Computed properties of NbW3O8 (Cmmm)

NbW3O8 was built from NbV3O8 (Cmmm; itself made from VO2 by substitution) by replacing V by W.

We optimised the atoms and lattice with plane-wave PBEsol in VASP, keeping the symmetry.

Computing times, on virtual CPUs of a shared server
Method | k-points | One run
PBEsol (VASP) | 7×7×6 | 2.2 min on 6 CPUs
r2SCAN (VASP) | 7×7×6 | 9.1 min on 4 CPUs
One run is the wall time to compute the 12-atom cell from scratch, at fixed geometry with those k-points, plus any analysis of its bands, orbitals and charges, which differs between methods.

The density of states is a broadened average over interpolated bands, and can be 20% or more from the value at the Fermi level itself.

Formation energy (eV/atom): PBEsol gives −2.159
Volume per atom (Å³): PBEsol gives 11.23
Density of states within 0.4 eV of E_F (states/eV per atom): PBEsol gives 0.32

It has no band gap in PBEsol, and the states at the Fermi level are mainly W d. The machine-learned potential MACE-MPA-0 has no result, as it relaxes the crystal to another structure.

The crystal is orthorhombic (Cmmm). Its primitive cell in POSCAR format:
NbW3O8
1.0
3.4945 -3.4991 0
3.4945 3.4991 0
0 0 5.51
O W Nb
8 3 1
Direct
0.7229 0.2771 0
0.2771 0.7229 0
0.7826 0.7826 0.2438
0.2174 0.2174 0.2438
0.7042 0.2958 0.5
0.2958 0.7042 0.5
0.7826 0.7826 0.7562
0.2174 0.2174 0.7562
0 0 0
0.5 0.5 0.2286
0.5 0.5 0.7714
0 0 0.5